Relaxed structures: FePO4

In FePO4, every Fe atom was replaced by B or Ni. Each began in the structure of FePO4, and the atoms and the lattice relaxed within its symmetry.

FePO4 (P3121), spin-polarized, not the ground state, relaxed in PBE (VASP):
{"group": "P3_121", "cell": {"a": 5.2, "c": 11.498}, "sites": [["Fe", "3a", 0, 0.4656, "2/3"], ["O", "6c", 0.1159, 0.6983, 0.2663], ["O", "6c", 0.1667, 0.7498, 0.7861], ["P", "3b", 0, 0.4668, "1/6"]]}

FePO4 (P3121), spin-polarized, not the ground state, relaxed in optB88-vdW (SIESTA):
{"group": "P3_121", "cell": {"a": 4.879, "c": 11.232}, "sites": [["Fe", "3a", 0, 0.446, "2/3"], ["O", "6c", 0.0659, 0.662, 0.2772], ["O", "6c", 0.1069, 0.7134, 0.8013], ["P", "3b", 0, 0.4403, "1/6"]]}

BPO4 (P3121), relaxed in PBE (VASP):
{"group": "P3_121", "cell": {"a": 4.547, "c": 10.056}, "sites": [["B", "3a", 0, 0.47, "2/3"], ["O", "6c", 0.1307, 0.7248, 0.7741], ["O", "6c", 0.1436, 0.7357, 0.2788], ["P", "3b", 0, 0.4689, "1/6"]]}

BPO4 (P3121), relaxed in optB88-vdW (SIESTA):
{"group": "P3_121", "cell": {"a": 4.45, "c": 9.965}, "sites": [["B", "3a", 0, 0.4597, "2/3"], ["O", "6c", 0.1049, 0.7071, 0.7803], ["O", "6c", 0.12, 0.7196, 0.2863], ["P", "3b", 0, 0.459, "1/6"]]}

NiPO4 (P3121), spin-polarized, relaxed in r2SCAN (VASP):
{"group": "P3_121", "cell": {"a": 4.876, "c": 11.164}, "sites": [["Ni", "3a", 0, 0.4664, "2/3"], ["O", "6c", 0.0796, 0.6892, 0.2754], ["O", "6c", 0.1445, 0.7185, 0.7994], ["P", "3b", 0, 0.4701, "1/6"]]}

NiPO4 (P3121), spin-polarized, relaxed in optB88-vdW (SIESTA):
{"group": "P3_121", "cell": {"a": 4.746, "c": 11.269}, "sites": [["Ni", "3a", 0, 0.4658, "2/3"], ["O", "6c", 0.0508, 0.6825, 0.2795], ["O", "6c", 0.1221, 0.6982, 0.8079], ["P", "3b", 0, 0.4677, "1/6"]]}
